Relaxed structures: Y2Hf3Zn2

In Y2Hf3Zn2, one Zn atom in 8 (next to 4 Hf, 4 Y and 3 Zn) was replaced by Al, Cd or In. All runs used one cell of 28 atoms, in which the atoms and the lattice relaxed.

Al substituting for Zn (next to 4 Hf, 4 Y and 3 Zn) in Y2Hf3Zn2 (R3m), 1 in 8, relaxed in r2SCAN:
{"group": "R3m", "cell": {"a": 9.941, "c": 22.035}, "sites": [["Al", "3a", 0, 0, 0.703], ["Hf", "3a", 0, 0, 0.1545], ["Hf", "3a", 0, 0, 0.4224], ["Hf", "3a", 0, 0, 0.8269], ["Hf", "9b", 0.1668, 0.3336, 0.1582], ["Hf", "9b", 0.1671, 0.3342, 0.4873], ["Hf", "9b", 0.1677, 0.3353, 0.7557], ["Y", "3a", 0, 0, 0.5651], ["Y", "3a", 0, 0, 0.9992], ["Y", "9b", 0.0048, 0.5024, 0.9994], ["Y", "9b", 0.1667, 0.3333, 0.8992], ["Zn", "3a", 0, 0, 0.287], ["Zn", "9b", 0.001, 0.5005, 0.2878], ["Zn", "9b", 0.0016, 0.5008, 0.7019]]}

Al substituting for Zn (next to 4 Hf, 4 Y and 3 Zn) in Y2Hf3Zn2 (R3m), 1 in 8, relaxed in PBEsol:
{"group": "R3m", "cell": {"a": 9.83, "c": 21.772}, "sites": [["Al", "3a", 0, 0, 0.703], ["Hf", "3a", 0, 0, 0.1542], ["Hf", "3a", 0, 0, 0.422], ["Hf", "3a", 0, 0, 0.8278], ["Hf", "9b", 0.1668, 0.3335, 0.159], ["Hf", "9b", 0.1672, 0.3344, 0.4868], ["Hf", "9b", 0.1679, 0.3358, 0.7553], ["Y", "3a", 0, 0, 0.5652], ["Y", "3a", 0, 0, 0.9991], ["Y", "9b", 0.0043, 0.5021, 0.9994], ["Y", "9b", 0.1667, 0.3335, 0.8993], ["Zn", "3a", 0, 0, 0.2872], ["Zn", "9b", 0.0009, 0.5004, 0.2877], ["Zn", "9b", 0.0012, 0.5006, 0.7017]]}

Cd substituting for Zn (next to 4 Hf, 4 Y and 3 Zn) in Y2Hf3Zn2 (R3m), 1 in 8, relaxed in r2SCAN:
{"group": "R3m", "cell": {"a": 9.954, "c": 22.151}, "sites": [["Cd", "3a", 0, 0, 0.7002], ["Hf", "3a", 0, 0, 0.1547], ["Hf", "3a", 0, 0, 0.4225], ["Hf", "3a", 0, 0, 0.8276], ["Hf", "9b", 0.1669, 0.3337, 0.1576], ["Hf", "9b", 0.1671, 0.3341, 0.4876], ["Hf", "9b", 0.1685, 0.337, 0.7567], ["Y", "3a", 0, 0, 0.5634], ["Y", "3a", 0, 0, 0.999], ["Y", "9b", 0.0087, 0.5043, 0.9995], ["Y", "9b", 0.167, 0.334, 0.899], ["Zn", "3a", 0, 0, 0.2871], ["Zn", "9b", 0.001, 0.5005, 0.2885], ["Zn", "9b", 0.0026, 0.5013, 0.7016]]}

Cd substituting for Zn (next to 4 Hf, 4 Y and 3 Zn) in Y2Hf3Zn2 (R3m), 1 in 8, relaxed in PBEsol:
{"group": "R3m", "cell": {"a": 9.844, "c": 21.888}, "sites": [["Cd", "3a", 0, 0, 0.7004], ["Hf", "3a", 0, 0, 0.1543], ["Hf", "3a", 0, 0, 0.422], ["Hf", "3a", 0, 0, 0.8287], ["Hf", "9b", 0.1668, 0.3336, 0.1583], ["Hf", "9b", 0.167, 0.3341, 0.4872], ["Hf", "9b", 0.1685, 0.3371, 0.7563], ["Y", "3a", 0, 0, 0.5634], ["Y", "3a", 0, 0, 0.9993], ["Y", "9b", 0.0082, 0.5041, 0.9995], ["Y", "9b", 0.167, 0.334, 0.8992], ["Zn", "3a", 0, 0, 0.2872], ["Zn", "9b", 0.0007, 0.5004, 0.2886], ["Zn", "9b", 0.0022, 0.5011, 0.7013]]}

In substituting for Zn (next to 4 Hf, 4 Y and 3 Zn) in Y2Hf3Zn2 (R3m), 1 in 8, relaxed in r2SCAN:
{"group": "R3m", "cell": {"a": 9.975, "c": 22.114}, "sites": [["Hf", "3a", 0, 0, 0.1552], ["Hf", "3a", 0, 0, 0.4223], ["Hf", "3a", 0, 0, 0.8295], ["Hf", "9b", 0.1669, 0.3338, 0.1582], ["Hf", "9b", 0.1671, 0.3343, 0.4876], ["Hf", "9b", 0.1699, 0.3399, 0.7567], ["In", "3a", 0, 0, 0.7017], ["Y", "3a", 0, 0, 0.5634], ["Y", "3a", 0, 0, 0.9987], ["Y", "9b", 0.0105, 0.5052, 0.9987], ["Y", "9b", 0.1674, 0.3347, 0.8992], ["Zn", "3a", 0, 0, 0.2865], ["Zn", "9b", 0.0021, 0.501, 0.7021], ["Zn", "9b", 0.1675, 0.335, 0.6206]]}

In substituting for Zn (next to 4 Hf, 4 Y and 3 Zn) in Y2Hf3Zn2 (R3m), 1 in 8, relaxed in PBEsol:
{"group": "R3m", "cell": {"a": 9.862, "c": 21.853}, "sites": [["Hf", "3a", 0, 0, 0.1548], ["Hf", "3a", 0, 0, 0.4218], ["Hf", "3a", 0, 0, 0.8307], ["Hf", "9b", 0.1669, 0.3337, 0.1589], ["Hf", "9b", 0.1673, 0.3345, 0.4871], ["Hf", "9b", 0.1701, 0.3401, 0.7562], ["In", "3a", 0, 0, 0.7019], ["Y", "3a", 0, 0, 0.5634], ["Y", "3a", 0, 0, 0.999], ["Y", "9b", 0.0098, 0.5049, 0.9986], ["Y", "9b", 0.1673, 0.3347, 0.8993], ["Zn", "3a", 0, 0, 0.2869], ["Zn", "9b", 0.0016, 0.5008, 0.7017], ["Zn", "9b", 0.1675, 0.3349, 0.6208]]}
